Relaxed structures from a DFT study of B on N's site in Si2CN4 (Aea2)

They can include metastable forms and reference structures, such as a clean host or a free molecule. Learned potentials proposed many of the starting structures, and made any amorphous part.

A periodic cell (BC12N47Si24, charge -2), relaxed in r2SCAN:
84
Lattice="10.9346 0 0 5.4673 -6.963 -7.2743 5.4673 6.963 -7.2743" pbc="T T T"
C 16.432 -0.013 -14.313
C 11.285 -0.064 -13.944
C 19.15 0.012 -11.883
N 18.951 1.199 -11.862
N 13.873 -1.213 -11.767
N 19.322 -1.181 -11.825
C 13.729 -0.037 -11.514
N 13.576 1.134 -11.259
Si 14.139 4.043 -9.8
Si 13.125 -4.198 -9.724
Si 7.684 -4.1 -9.697
Si 15.867 -2.859 -9.702
Si 10.423 -2.809 -9.731
Si 11.422 2.814 -9.71
Si 16.893 2.825 -9.701
Si 8.708 4.184 -9.707
N 10.929 -1.207 -9.544
N 16.195 -1.206 -9.464
C 10.945 0 -9.494
C 16.402 -0.015 -9.466
N 10.964 1.202 -9.374
N 16.627 1.17 -9.407
N 11.609 -3.822 -8.973
N 17.092 -3.8 -8.962
N 14.342 -3.227 -8.969
N 8.895 -3.088 -8.98
N 7.475 3.234 -8.96
N 15.65 3.77 -8.972
N 12.93 3.151 -8.942
N 10.212 3.801 -8.945
Si 11.451 -4.146 -7.288
Si 14.189 -2.84 -7.294
Si 8.779 -2.67 -7.294
Si 13.123 2.815 -7.28
Si 7.632 2.91 -7.278
Si 10.398 4.144 -7.272
Si 15.848 4.255 -7.308
Si 6.088 -4.136 -7.22
N 8.764 -0.968 -7.221
N 13.735 -1.21 -7.101
C 13.639 -0.008 -7.073
C 8.359 0.157 -7.109
N 5.321 5.832 -7.076
N 11.062 -5.775 -7.009
N 13.541 1.194 -6.988
N 10.886 5.746 -7.009
N 7.988 1.296 -6.949
N 10.267 -3.161 -6.552
N 12.97 -3.807 -6.539
N 7.501 -3.395 -6.513
N 15.691 -3.137 -6.55
N 11.588 3.127 -6.527
N 6.117 3.235 -6.543
N 14.321 3.818 -6.548
N 8.868 3.86 -6.523
B 6.359 -5.784 -6.316
Si 7.459 -4.476 -5.032
Si 13.112 -4.136 -4.853
Si 4.917 -2.831 -4.865
Si 5.979 2.825 -4.889
Si 14.192 4.156 -4.872
Si 10.305 -2.896 -4.849
Si 11.467 2.768 -4.845
Si 8.727 4.152 -4.829
C 5.427 0.005 -4.652
N 5.604 1.198 -4.654
N 5.237 -1.182 -4.592
N 10.671 -1.24 -4.563
C 10.91 -0.06 -4.598
N 11.152 1.128 -4.578
N 8.819 -3.33 -4.165
N 6.102 -3.777 -4.078
N 11.591 -3.809 -4.112
N 3.377 -3.145 -4.109
N 7.499 3.15 -4.123
N 12.973 3.195 -4.113
N 10.237 3.722 -4.103
N 4.766 3.773 -4.12
N 8.268 -1.266 -2.302
C 8.144 -0.07 -2.275
N 2.906 -1.146 -2.16
C 2.793 0.055 -2.214
N 8.008 1.133 -2.199
N 2.717 1.256 -2.239

A periodic cell (BC12N47Si24, atomic moments summing to 1 μB), relaxed in r2SCAN:
84
Lattice="10.9346 0 0 5.4673 -6.963 -7.2743 5.4673 6.963 -7.2743" pbc="T T T"
C 16.404 0.005 -14.33
C 10.882 -0.233 -14.206
N 19.302 -1.239 -11.96
N 13.538 1.257 -11.964
C 19.135 -0.046 -11.912
C 13.674 0.06 -11.917
N 13.807 -1.136 -11.815
N 18.962 1.144 -11.805
Si 13.159 -4.16 -9.705
Si 7.67 -4.107 -9.688
Si 10.434 -2.825 -9.731
Si 15.853 -2.779 -9.704
Si 11.441 2.827 -9.728
Si 16.96 2.811 -9.706
Si 14.191 4.127 -9.686
Si 8.725 4.177 -9.711
N 10.84 -1.199 -9.527
C 10.939 0.002 -9.538
N 11.036 1.204 -9.495
N 16.079 -1.136 -9.431
C 16.394 0.023 -9.438
N 16.704 1.185 -9.375
N 11.641 -3.795 -8.961
N 17.118 -3.66 -8.954
N 8.923 -3.156 -8.965
N 12.958 3.15 -8.964
N 15.698 3.712 -8.952
N 10.237 3.805 -8.96
N 14.366 -3.203 -8.943
N 7.509 3.235 -8.942
Si 11.475 -4.157 -7.283
Si 6.018 -3.992 -7.266
Si 8.795 -2.752 -7.295
Si 14.171 -2.836 -7.275
Si 13.071 2.758 -7.292
Si 7.714 2.851 -7.279
Si 15.84 3.925 -7.267
Si 10.405 4.166 -7.283
N 8.509 -1.11 -7.091
C 13.503 -0.072 -7.077
C 8.371 0.083 -7.097
N 13.366 1.122 -7.071
N 11.005 -5.755 -7.026
N 13.607 -1.27 -7.023
N 8.264 1.282 -7.047
N 10.867 5.766 -7.023
B 5.574 -5.814 -6.931
N 5.276 5.54 -6.92
N 13.009 -3.882 -6.533
N 7.539 -3.628 -6.523
N 10.294 -3.144 -6.531
N 15.712 -3.018 -6.531
N 6.165 3.027 -6.533
N 11.582 3.155 -6.524
N 14.334 3.637 -6.521
N 8.869 3.896 -6.534
Si 7.684 -4.071 -4.875
Si 14.195 4.083 -4.866
Si 13.145 -4.194 -4.846
Si 4.916 -2.787 -4.841
Si 10.43 -2.806 -4.847
Si 6.033 2.784 -4.836
Si 11.436 2.828 -4.838
Si 8.722 4.209 -4.848
N 10.843 -1.191 -4.553
C 10.932 0.012 -4.579
N 5.236 -1.179 -4.456
C 5.478 -0.002 -4.499
N 5.721 1.176 -4.461
N 11.02 1.215 -4.54
N 6.157 -3.759 -4.124
N 11.625 -3.813 -4.108
N 3.411 -3.196 -4.102
N 8.904 -3.13 -4.096
N 12.971 3.147 -4.101
N 7.532 3.201 -4.1
N 4.786 3.749 -4.127
N 10.242 3.841 -4.109
N 2.916 -1.147 -2.217
C 2.712 0.04 -2.181
C 8.225 -0.022 -2.175
N 8.065 1.17 -2.213
N 8.384 -1.216 -2.078
N 2.501 1.225 -2.084

A periodic cell (BC12N47Si24, charge +2), relaxed in r2SCAN:
84
Lattice="10.9346 0 0 5.4673 -6.963 -7.2743 5.4673 6.963 -7.2743" pbc="T T T"
C 16.449 -0.045 -14.277
N 13.156 1.176 -13.012
C 13.526 0.055 -12.507
N 13.832 -1.006 -12.08
C 19.097 -0.077 -11.788
N 19.021 1.13 -11.785
N 19.177 -1.286 -11.734
Si 13.143 -4.185 -9.702
Si 10.44 -2.876 -9.693
Si 15.794 -2.721 -9.677
Si 11.447 2.76 -9.689
Si 16.942 2.853 -9.658
Si 14.138 4.063 -9.696
Si 8.761 4.179 -9.677
Si 7.618 -4.106 -9.568
N 10.9 -1.266 -9.488
C 10.959 -0.062 -9.491
N 11.03 1.144 -9.456
N 15.969 -1.068 -9.426
C 16.336 0.079 -9.389
N 16.686 1.23 -9.296
N 11.618 -3.885 -8.936
N 17.064 -3.595 -8.925
N 8.917 -3.197 -8.92
N 14.323 -3.208 -8.92
N 12.954 3.092 -8.907
N 7.489 3.339 -8.909
N 10.257 3.781 -8.931
N 15.673 3.794 -8.926
Si 6.053 -3.924 -7.253
Si 8.836 -2.617 -7.29
N 8.782 -0.942 -7.274
Si 7.666 2.925 -7.253
Si 15.786 4.076 -7.255
Si 11.446 -4.207 -7.248
Si 14.134 -2.873 -7.242
Si 13.109 2.738 -7.223
Si 10.457 4.124 -7.243
B 6.854 -5.827 -7.148
C 8.38 0.183 -7.13
N 16.236 5.846 -7.117
C 5.963 6.808 -7.137
C 13.65 -0.059 -6.971
N 8.01 1.317 -6.951
N 10.966 5.711 -6.998
N 10.972 -5.803 -6.943
N 13.728 -1.262 -6.94
N 13.58 1.148 -6.935
N 12.967 -3.892 -6.491
N 7.462 -3.258 -6.486
N 10.265 -3.177 -6.504
N 15.643 -3.237 -6.472
N 11.593 3.077 -6.458
N 6.149 3.284 -6.497
N 14.301 3.782 -6.478
N 8.892 3.896 -6.522
Si 7.623 -4.031 -4.981
Si 13.139 -4.212 -4.806
Si 10.398 -2.884 -4.818
Si 4.913 -2.818 -4.816
Si 11.417 2.745 -4.769
Si 6.009 2.826 -4.839
Si 14.151 4.068 -4.77
Si 8.746 4.198 -4.849
N 5.301 -1.197 -4.575
C 5.521 -0.01 -4.631
N 5.746 1.176 -4.631
N 10.612 -1.238 -4.48
C 10.787 -0.044 -4.5
N 10.941 1.156 -4.441
N 6.152 -3.833 -4.106
N 11.629 -3.816 -4.064
N 8.911 -3.425 -4.06
N 3.396 -3.163 -4.063
N 7.506 3.286 -4.085
N 4.757 3.726 -4.082
N 10.247 3.864 -4.083
N 12.985 2.99 -4.008
N 8.234 -1.274 -2.3
C 8.159 -0.066 -2.315
N 8.087 1.14 -2.29
N 2.974 -1.038 -2.111
C 2.622 0.036 -1.758
N 2.195 1.167 -1.331

A periodic cell (BC12N47Si24, charge -1, atomic moments summing to 0.5 μB), relaxed in r2SCAN:
84
Lattice="10.9346 0 0 5.4673 -6.963 -7.2743 5.4673 6.963 -7.2743" pbc="T T T"
C 16.402 0.009 -14.335
C 10.858 -0.216 -14.098
N 19.291 -1.241 -11.939
C 19.129 -0.048 -11.904
C 13.69 0.065 -11.897
N 13.59 1.266 -11.904
N 13.819 -1.133 -11.814
N 18.92 1.136 -11.786
Si 13.156 -4.16 -9.715
Si 7.671 -4.095 -9.692
Si 10.432 -2.828 -9.737
Si 15.86 -2.786 -9.7
Si 11.45 2.834 -9.736
Si 16.955 2.822 -9.699
Si 14.198 4.127 -9.686
Si 8.729 4.179 -9.719
C 10.939 0.005 -9.561
N 10.84 -1.197 -9.542
N 11.037 1.207 -9.517
N 16.057 -1.13 -9.442
C 16.389 0.026 -9.449
N 16.716 1.184 -9.389
N 11.644 -3.788 -8.961
N 17.124 -3.658 -8.956
N 8.924 -3.144 -8.968
N 12.962 3.149 -8.965
N 15.703 3.728 -8.951
N 10.241 3.804 -8.963
N 14.368 -3.217 -8.947
N 7.514 3.24 -8.945
Si 6.002 -4.075 -7.258
Si 11.473 -4.148 -7.285
Si 8.784 -2.763 -7.295
Si 14.174 -2.848 -7.278
Si 7.709 2.848 -7.282
Si 13.08 2.755 -7.294
Si 15.856 4.008 -7.251
Si 10.404 4.165 -7.287
N 13.571 -1.286 -7.054
N 8.506 -1.115 -7.084
C 13.48 -0.086 -7.096
C 8.381 0.081 -7.102
N 13.351 1.109 -7.08
N 8.29 1.281 -7.063
N 11.006 -5.751 -7.032
N 10.862 5.769 -7.03
B 5.558 -5.828 -6.844
N 5.253 5.524 -6.707
N 15.716 -3.003 -6.551
N 6.163 3.009 -6.552
N 13.007 -3.892 -6.532
N 7.545 -3.649 -6.528
N 10.294 -3.137 -6.531
N 11.582 3.156 -6.532
N 14.334 3.622 -6.527
N 8.871 3.893 -6.536
Si 7.68 -4.082 -4.879
Si 4.917 -2.793 -4.861
Si 6.033 2.787 -4.856
Si 14.209 4.09 -4.884
Si 13.146 -4.201 -4.844
Si 10.428 -2.806 -4.844
Si 11.446 2.836 -4.843
Si 8.724 4.213 -4.849
N 10.831 -1.185 -4.561
C 10.935 0.016 -4.585
N 11.038 1.218 -4.551
N 5.209 -1.175 -4.474
C 5.474 -0.003 -4.519
N 5.739 1.17 -4.483
N 11.627 -3.807 -4.106
N 6.168 -3.728 -4.118
N 3.417 -3.205 -4.108
N 8.904 -3.125 -4.099
N 7.531 3.207 -4.109
N 12.971 3.164 -4.106
N 4.783 3.726 -4.12
N 10.247 3.842 -4.113
N 2.927 -1.145 -2.228
C 2.732 0.046 -2.202
C 8.212 -0.023 -2.178
N 8.026 1.166 -2.229
N 8.372 -1.215 -2.087
N 2.552 1.235 -2.129

A periodic cell (BC12N47Si24, charge +1, atomic moments summing to 0.5 μB), relaxed in r2SCAN:
84
Lattice="10.9346 0 0 5.4673 -6.963 -7.2743 5.4673 6.963 -7.2743" pbc="T T T"
C 16.426 -0.021 -14.307
C 11.233 -0.201 -14.005
N 12.971 1.156 -12.623
C 13.466 0.05 -12.22
N 19.248 -1.233 -11.861
N 13.87 -1.018 -11.912
C 19.126 -0.034 -11.865
N 19.011 1.166 -11.808
Si 13.129 -4.173 -9.709
Si 7.684 -4.137 -9.667
Si 10.422 -2.839 -9.72
Si 15.858 -2.836 -9.661
Si 11.431 2.808 -9.708
Si 16.933 2.801 -9.684
Si 14.158 4.071 -9.693
Si 8.721 4.161 -9.695
C 10.969 -0.032 -9.552
N 11.045 1.173 -9.568
N 10.916 -1.236 -9.506
N 16.194 -1.206 -9.372
C 16.407 -0.019 -9.409
N 16.61 1.17 -9.39
N 11.603 -3.853 -8.956
N 8.892 -3.106 -8.962
N 17.08 -3.818 -8.934
N 14.338 -3.218 -8.943
N 12.946 3.109 -8.932
N 7.491 3.223 -8.933
N 10.227 3.766 -8.937
N 15.68 3.754 -8.943
Si 11.439 -4.182 -7.269
Si 14.152 -2.876 -7.271
Si 8.814 -2.642 -7.31
Si 13.086 2.746 -7.253
Si 7.671 2.915 -7.258
Si 10.425 4.149 -7.27
Si 15.8 4.056 -7.276
Si 6.066 -4.048 -7.227
N 8.73 -0.972 -7.168
C 8.386 0.174 -7.063
N 10.968 -5.779 -6.955
N 13.718 -1.266 -7.003
C 13.602 -0.067 -7.02
N 13.483 1.133 -6.978
N 10.946 5.736 -7.04
N 16.159 5.749 -7.018
N 8.082 1.33 -6.901
N 12.966 -3.877 -6.522
N 7.5 -3.378 -6.504
N 10.267 -3.155 -6.524
N 15.667 -3.199 -6.522
N 11.57 3.103 -6.503
N 6.145 3.227 -6.515
N 14.305 3.738 -6.517
N 8.872 3.932 -6.519
B 6.403 -5.881 -6.425
Si 7.613 -3.986 -4.93
Si 4.89 -2.786 -4.861
Si 13.143 -4.184 -4.837
Si 10.413 -2.868 -4.835
Si 6.001 2.84 -4.848
Si 11.428 2.775 -4.816
Si 14.156 4.104 -4.834
Si 8.746 4.192 -4.833
N 5.223 -1.151 -4.655
C 5.481 0.026 -4.646
N 5.744 1.201 -4.584
N 10.647 -1.227 -4.5
C 10.843 -0.035 -4.54
N 11.021 1.16 -4.511
N 11.63 -3.822 -4.087
N 6.146 -3.715 -4.095
N 8.92 -3.363 -4.068
N 3.401 -3.171 -4.093
N 12.952 3.128 -4.079
N 7.498 3.282 -4.091
N 4.751 3.76 -4.113
N 10.24 3.824 -4.084
N 8.28 -1.259 -2.272
C 8.166 -0.056 -2.302
N 8.052 1.147 -2.291
N 2.944 -1.163 -2.162
C 2.79 0.031 -2.151
N 2.643 1.226 -2.062

A periodic cell (BC12N47Si24, charge -2), relaxed in r2SCAN:
84
Lattice="10.9346 0 0 5.4673 -6.963 -7.2743 5.4673 6.963 -7.2743" pbc="T T T"
C 10.901 0.042 -14.412
C 16.417 -0.023 -14.313
N 14.095 1.153 -12.27
C 13.938 -0.024 -12.065
C 19.141 0.047 -11.859
N 18.965 1.237 -11.852
N 13.779 -1.208 -11.815
N 19.299 -1.151 -11.805
B 11.478 2.638 -11.482
Si 13.132 -4.172 -9.722
Si 7.663 -4.11 -9.695
Si 10.431 -2.802 -9.713
Si 15.851 -2.798 -9.707
Si 16.91 2.861 -9.702
Si 14.13 4.085 -9.734
Si 8.755 4.166 -9.698
Si 11.435 2.648 -9.644
N 10.836 -1.2 -9.458
N 16.173 -1.149 -9.49
C 16.363 0.04 -9.477
N 16.553 1.23 -9.404
C 10.985 -0.041 -9.137
N 11.62 -3.817 -8.965
N 17.091 -3.719 -8.961
N 14.327 -3.172 -8.985
N 8.907 -3.148 -8.984
N 7.49 3.225 -8.955
N 15.682 3.822 -8.962
N 12.985 3.124 -8.892
N 10.223 3.735 -8.907
N 11.144 1.107 -8.792
Si 11.485 -4.159 -7.284
Si 5.978 -4.087 -7.258
Si 8.751 -2.821 -7.304
Si 14.175 -2.771 -7.312
Si 7.642 2.834 -7.287
Si 10.385 4.117 -7.263
Si 15.857 4.19 -7.283
N 5.52 -5.728 -7.222
Si 13.151 2.831 -7.229
N 11.184 -5.804 -7.055
N 13.67 -1.157 -7.134
C 8.204 0.009 -7.067
N 8.436 -1.174 -7.034
C 13.645 0.043 -7.008
N 7.971 1.192 -7.043
N 5.343 5.801 -7.008
N 10.727 5.757 -6.97
N 13.616 1.24 -6.827
N 7.55 -3.799 -6.616
N 15.694 -3.05 -6.606
N 12.987 -3.766 -6.534
N 10.261 -3.196 -6.546
N 6.125 3.186 -6.537
N 11.622 3.186 -6.493
N 8.868 3.765 -6.509
N 14.345 3.862 -6.512
Si 7.708 -4.299 -4.923
Si 10.385 -2.835 -4.861
Si 5.975 2.792 -4.862
Si 13.138 -4.089 -4.843
Si 4.966 -2.93 -4.846
Si 11.467 2.827 -4.829
Si 8.706 4.146 -4.842
Si 14.207 4.192 -4.834
N 5.258 -1.205 -4.644
N 10.771 -1.192 -4.641
C 5.435 -0.02 -4.633
C 10.943 0.001 -4.623
N 5.602 1.188 -4.563
N 11.112 1.195 -4.545
N 11.605 -3.784 -4.108
N 8.892 -3.217 -4.126
N 3.34 -3.048 -4.117
N 7.499 3.151 -4.118
N 12.984 3.21 -4.099
N 4.788 3.801 -4.109
N 10.232 3.785 -4.103
N 8.27 -1.233 -2.206
C 2.76 0.028 -2.154
C 8.17 -0.033 -2.23
N 2.561 1.219 -2.185
N 8.074 1.172 -2.196
N 2.962 -1.158 -2.061

A periodic cell (BC12N47Si24), relaxed in r2SCAN:
84
Lattice="10.9346 0 0 5.4673 -6.963 -7.2743 5.4673 6.963 -7.2743" pbc="T T T"
C 16.407 0 -14.255
C 10.911 0.094 -14.288
N 14.029 1.054 -12.355
C 13.879 -0.114 -12.076
C 19.157 0.062 -11.854
N 19.037 1.263 -11.86
N 13.734 -1.275 -11.764
N 19.295 -1.134 -11.784
B 11.617 2.906 -11.406
Si 13.128 -4.206 -9.708
Si 7.668 -4.11 -9.693
Si 10.426 -2.835 -9.712
Si 15.839 -2.822 -9.713
Si 16.915 2.832 -9.71
Si 14.151 4.074 -9.72
Si 8.731 4.182 -9.686
N 16.211 -1.191 -9.459
C 16.381 0.004 -9.486
N 16.552 1.198 -9.457
Si 11.407 2.693 -9.501
N 10.891 -1.238 -9.431
C 10.942 -0.056 -9.227
N 11.607 -3.851 -8.969
N 17.062 -3.789 -8.969
N 14.316 -3.181 -8.981
N 8.892 -3.112 -8.991
N 11.001 1.127 -8.962
N 7.496 3.2 -8.963
N 15.687 3.801 -8.967
N 12.974 3.127 -8.891
N 10.223 3.808 -8.893
Si 11.465 -4.151 -7.282
Si 5.991 -4.074 -7.275
Si 8.752 -2.778 -7.318
Si 14.151 -2.762 -7.322
Si 7.634 2.848 -7.283
Si 15.849 4.219 -7.302
Si 13.158 2.857 -7.211
Si 10.379 4.158 -7.223
N 13.711 -1.138 -7.128
N 16.234 5.869 -7.148
N 11.173 -5.784 -6.997
N 8.416 -1.152 -7.026
C 8.17 0.029 -7.05
C 13.657 0.062 -7.019
N 7.915 1.205 -7.01
N 13.605 1.259 -6.855
N 10.715 5.78 -6.898
N 5.586 -5.676 -6.822
N 7.559 -3.782 -6.627
N 15.69 -3.049 -6.601
N 12.97 -3.749 -6.537
N 10.247 -3.172 -6.544
N 11.617 3.185 -6.503
N 6.126 3.252 -6.541
N 8.863 3.771 -6.505
N 14.342 3.902 -6.514
Si 7.847 -4.366 -5.022
Si 13.13 -4.087 -4.859
Si 4.89 -2.76 -4.902
Si 10.378 -2.823 -4.86
Si 5.959 2.832 -4.881
Si 11.465 2.813 -4.838
Si 8.693 4.079 -4.828
Si 14.187 4.206 -4.827
N 5.508 1.215 -4.659
N 10.673 -1.188 -4.575
C 5.464 0.013 -4.62
C 10.909 -0.005 -4.601
N 11.142 1.177 -4.565
N 5.405 -1.193 -4.524
N 11.605 -3.777 -4.114
N 8.869 -3.27 -4.12
N 3.371 -3.074 -4.112
N 7.482 3.086 -4.113
N 12.974 3.209 -4.096
N 4.78 3.826 -4.114
N 10.224 3.756 -4.103
N 8.258 -1.26 -2.261
C 8.165 -0.059 -2.231
C 2.757 0.041 -2.162
N 2.91 -1.154 -2.121
N 8.073 1.144 -2.148
N 2.606 1.237 -2.14

A periodic cell (BC12N47Si24, charge +2), relaxed in r2SCAN:
84
Lattice="10.9346 0 0 5.4673 -6.963 -7.2743 5.4673 6.963 -7.2743" pbc="T T T"
C 16.373 0.074 -14.313
C 10.953 -0.035 -14.242
N 14.272 1.022 -12.277
C 14.018 -0.132 -11.996
N 19.374 -1.155 -11.895
C 19.155 0.03 -11.89
N 18.983 1.223 -11.816
N 13.758 -1.266 -11.662
B 11.65 2.22 -11.417
N 11.069 1.372 -10.404
C 10.992 0.126 -10.093
N 10.802 -0.988 -9.762
Si 7.689 -4.057 -9.662
Si 10.396 -2.777 -9.73
Si 15.872 -2.85 -9.657
Si 16.874 2.793 -9.676
Si 11.337 3.135 -9.656
Si 14.151 4.136 -9.735
Si 13.118 -4.153 -9.636
Si 8.588 4.25 -9.65
N 16.283 -1.232 -9.44
C 16.428 -0.035 -9.444
N 16.584 1.161 -9.392
N 8.885 -2.988 -8.955
N 12.856 3.248 -8.951
N 17.088 -3.824 -8.892
N 11.627 -3.622 -8.91
N 14.366 -3.205 -8.885
N 7.427 3.244 -8.912
N 15.622 3.729 -8.94
N 10.1 3.864 -8.85
Si 13.061 2.826 -7.261
Si 15.82 4.105 -7.274
Si 6.045 -4.194 -7.214
Si 11.452 -4.064 -7.249
Si 14.223 -2.811 -7.218
Si 8.732 -2.728 -7.25
N 13.373 1.171 -7.16
Si 7.624 2.847 -7.248
Si 10.328 4.228 -7.153
N 11.088 -5.703 -7.105
C 13.678 0.007 -7.058
N 8.107 1.244 -7.053
N 16.219 5.749 -7.077
C 8.181 0.044 -6.994
N 8.267 -1.156 -6.879
N 13.978 -1.157 -6.923
N 10.723 5.844 -6.93
N 5.689 -5.808 -6.783
N 7.6 -3.841 -6.575
N 12.97 -3.733 -6.481
N 10.246 -3.095 -6.495
N 6.096 3.134 -6.495
N 11.558 3.199 -6.496
N 8.809 3.834 -6.461
N 14.303 3.762 -6.518
N 15.752 -3.22 -6.417
Si 7.953 -4.477 -5.021
Si 13.09 -4.135 -4.815
Si 4.866 -2.769 -4.769
Si 10.364 -2.794 -4.804
Si 5.966 2.755 -4.826
Si 11.449 2.807 -4.81
Si 8.684 4.083 -4.768
Si 14.168 4.157 -4.849
N 5.598 1.091 -4.596
N 11.208 1.158 -4.578
C 5.579 -0.103 -4.497
C 10.92 -0.009 -4.536
N 10.642 -1.18 -4.434
N 5.57 -1.322 -4.339
N 11.583 -3.779 -4.072
N 8.838 -3.285 -4.109
N 7.474 3.091 -4.054
N 12.948 3.24 -4.064
N 4.754 3.751 -4.095
N 3.364 -3.121 -4.046
N 10.206 3.716 -4.047
N 8.329 -1.196 -2.231
N 2.794 -1.091 -2.157
C 8.127 -0.009 -2.16
C 2.762 0.117 -2.163
N 2.75 1.321 -2.116
N 7.909 1.174 -2.034

A periodic cell (BC12N47Si24, charge -1, atomic moments summing to 0.4 μB), relaxed in r2SCAN:
84
Lattice="10.9346 0 0 5.4673 -6.963 -7.2743 5.4673 6.963 -7.2743" pbc="T T T"
C 10.919 0.051 -14.36
C 16.411 -0.018 -14.301
N 14.082 1.122 -12.303
C 13.918 -0.054 -12.079
C 19.157 0.054 -11.859
N 19.002 1.25 -11.853
N 13.758 -1.229 -11.814
N 19.313 -1.142 -11.801
B 11.534 2.731 -11.432
Si 13.135 -4.177 -9.724
Si 7.665 -4.109 -9.706
Si 10.429 -2.83 -9.724
Si 15.842 -2.797 -9.719
Si 16.91 2.855 -9.706
Si 14.137 4.09 -9.721
Si 8.747 4.171 -9.693
Si 11.429 2.645 -9.557
N 10.835 -1.218 -9.482
N 16.173 -1.154 -9.487
C 16.359 0.036 -9.479
N 16.545 1.227 -9.413
C 10.972 -0.06 -9.173
N 11.622 -3.825 -8.966
N 17.083 -3.731 -8.976
N 14.325 -3.171 -8.982
N 8.905 -3.146 -8.99
N 7.49 3.22 -8.96
N 15.687 3.826 -8.965
N 12.986 3.122 -8.889
N 10.224 3.75 -8.904
N 11.118 1.093 -8.826
Si 11.47 -4.159 -7.286
Si 5.983 -4.077 -7.29
Si 8.744 -2.812 -7.316
Si 14.165 -2.774 -7.313
Si 7.643 2.832 -7.29
Si 15.859 4.195 -7.285
Si 13.156 2.84 -7.219
Si 10.383 4.129 -7.25
N 5.551 -5.712 -7.102
N 13.697 -1.153 -7.126
C 8.194 0.009 -7.074
N 11.178 -5.8 -7.043
N 8.419 -1.175 -7.041
C 13.656 0.047 -7.01
N 7.967 1.192 -7.049
N 5.351 5.81 -7.016
N 10.719 5.762 -6.953
N 13.618 1.245 -6.838
N 7.546 -3.801 -6.621
N 15.689 -3.073 -6.598
N 12.972 -3.761 -6.539
N 10.246 -3.192 -6.547
N 6.123 3.184 -6.545
N 11.618 3.178 -6.5
N 8.865 3.768 -6.512
N 14.346 3.877 -6.517
Si 7.781 -4.322 -4.961
Si 13.132 -4.087 -4.853
Si 4.931 -2.862 -4.871
Si 10.382 -2.829 -4.865
Si 5.973 2.799 -4.871
Si 11.459 2.824 -4.836
Si 8.697 4.121 -4.843
Si 14.196 4.194 -4.839
N 5.349 -1.219 -4.591
N 10.733 -1.189 -4.63
C 5.478 -0.023 -4.617
C 10.921 0.002 -4.618
N 5.606 1.181 -4.582
N 11.107 1.193 -4.546
N 11.603 -3.784 -4.113
N 8.882 -3.223 -4.121
N 3.351 -3.058 -4.116
N 7.493 3.13 -4.122
N 12.976 3.209 -4.107
N 4.778 3.792 -4.12
N 10.227 3.786 -4.111
N 8.266 -1.236 -2.215
C 2.753 0.031 -2.163
C 8.171 -0.035 -2.227
N 2.546 1.219 -2.184
N 8.079 1.17 -2.181
N 2.963 -1.155 -2.08

A periodic cell (BC12N47Si24, charge +1, atomic moments summing to 0.6 μB), relaxed in r2SCAN:
84
Lattice="10.9346 0 0 5.4673 -6.963 -7.2743 5.4673 6.963 -7.2743" pbc="T T T"
C 10.969 -0.046 -14.293
C 16.353 0.085 -14.305
N 14.159 1.043 -12.233
C 13.947 -0.12 -11.969
N 19.382 -1.161 -11.887
C 19.152 0.023 -11.899
N 18.952 1.212 -11.848
N 13.736 -1.273 -11.656
B 11.545 2.399 -11.417
N 11.046 1.401 -10.36
C 10.951 0.169 -10.087
N 10.799 -0.967 -9.762
Si 7.703 -4.058 -9.663
Si 15.872 -2.842 -9.661
Si 10.409 -2.723 -9.737
Si 16.893 2.805 -9.675
Si 14.167 4.136 -9.711
Si 8.632 4.23 -9.664
Si 13.111 -4.152 -9.638
Si 11.397 3.078 -9.612
N 16.274 -1.219 -9.435
C 16.431 -0.024 -9.444
N 16.601 1.169 -9.394
N 8.896 -2.989 -8.957
N 17.099 -3.808 -8.912
N 11.624 -3.611 -8.917
N 14.359 -3.197 -8.909
N 7.449 3.246 -8.911
N 12.905 3.249 -8.892
N 15.647 3.735 -8.929
N 10.139 3.855 -8.844
Si 11.445 -4.054 -7.258
Si 8.726 -2.742 -7.251
Si 15.845 4.098 -7.257
Si 6.033 -4.182 -7.235
Si 14.214 -2.812 -7.237
Si 7.641 2.843 -7.248
Si 13.079 2.833 -7.224
Si 10.336 4.231 -7.155
N 11.064 -5.692 -7.104
N 8.136 1.243 -7.059
N 13.359 1.176 -7.102
N 13.933 -1.164 -6.951
C 8.198 0.042 -7.004
C 13.651 0.006 -7.045
N 5.317 5.726 -7.048
N 5.692 -5.818 -6.921
N 8.276 -1.157 -6.891
N 10.708 5.855 -6.917
N 7.583 -3.828 -6.566
N 12.961 -3.738 -6.49
N 15.724 -3.216 -6.482
N 10.242 -3.091 -6.494
N 6.109 3.101 -6.493
N 11.569 3.219 -6.478
N 8.818 3.836 -6.458
N 14.33 3.757 -6.498
Si 7.87 -4.425 -4.963
Si 13.091 -4.129 -4.822
Si 4.909 -2.917 -4.786
Si 10.361 -2.796 -4.802
Si 5.967 2.703 -4.822
Si 11.456 2.82 -4.8
Si 8.676 4.085 -4.766
Si 14.193 4.154 -4.837
N 5.596 1.04 -4.599
N 11.201 1.17 -4.566
N 10.667 -1.177 -4.451
C 5.566 -0.166 -4.535
C 10.929 -0.002 -4.538
N 5.547 -1.383 -4.411
N 11.581 -3.781 -4.075
N 8.844 -3.26 -4.093
N 3.36 -3.134 -4.059
N 7.481 3.062 -4.06
N 12.962 3.239 -4.064
N 4.773 3.736 -4.091
N 10.208 3.732 -4.051
N 8.35 -1.19 -2.211
N 2.834 -1.101 -2.164
C 2.783 0.106 -2.169
C 8.132 -0.005 -2.141
N 2.751 1.311 -2.121
N 7.901 1.175 -2.013
